Relaxed structures: CdHgZnS3

Shear strain was applied to CdHgZnS3 between [001] and [100]. The strain is the decrease of the right angle between them, in hundredths of a radian. Indices refer to the conventional cell of the ordered crystal (Imm2). On the tetragonal axes of the simpler crystal in which Cd and Hg aren't told apart, [001] is of the type <001> and [100] is of the type <100>. Only the atoms relaxed in the strained cells.

CdHgZnS3 (Imm2), +2.25% shear strain between [001] and [100], relaxed in LDA (VASP):
{"group": "Cm", "cell": {"a": 17.464, "b": 3.965, "c": 3.958, "beta": 101.81}, "sites": [["Cd", "2a", 0.006, 0, 0.0132], ["Hg", "2a", 0.3276, 0, 0.332], ["S", "2a", 0.0947, 0, 0.5937], ["S", "2a", 0.2373, 0.5, 0.2316], ["S", "2a", 0.4184, 0, 0.9138], ["Zn", "2a", 0.166, 0.5, 0.6657]]}

CdHgZnS3 (Imm2), +4.5% shear strain between [001] and [100], relaxed in LDA (VASP):
{"group": "Cm", "cell": {"a": 17.38, "b": 3.965, "c": 3.959, "beta": 100.58}, "sites": [["Cd", "2a", 0.0059, 0, 0.0209], ["Hg", "2a", 0.3276, 0, 0.3355], ["S", "2a", 0.0947, 0, 0.5932], ["S", "2a", 0.2374, 0.5, 0.226], ["S", "2a", 0.4185, 0, 0.9088], ["Zn", "2a", 0.166, 0.5, 0.6656]]}

CdHgZnS3 (Imm2), +6.75% shear strain between [001] and [100], relaxed in LDA (VASP):
{"group": "Cm", "cell": {"a": 17.298, "b": 3.965, "c": 3.96, "beta": 99.34}, "sites": [["Cd", "2a", 0.0057, 0, 0.028], ["Hg", "2a", 0.3276, 0, 0.3395], ["S", "2a", 0.0946, 0, 0.5923], ["S", "2a", 0.2375, 0.5, 0.2206], ["S", "2a", 0.4186, 0, 0.9041], ["Zn", "2a", 0.166, 0.5, 0.6655]]}
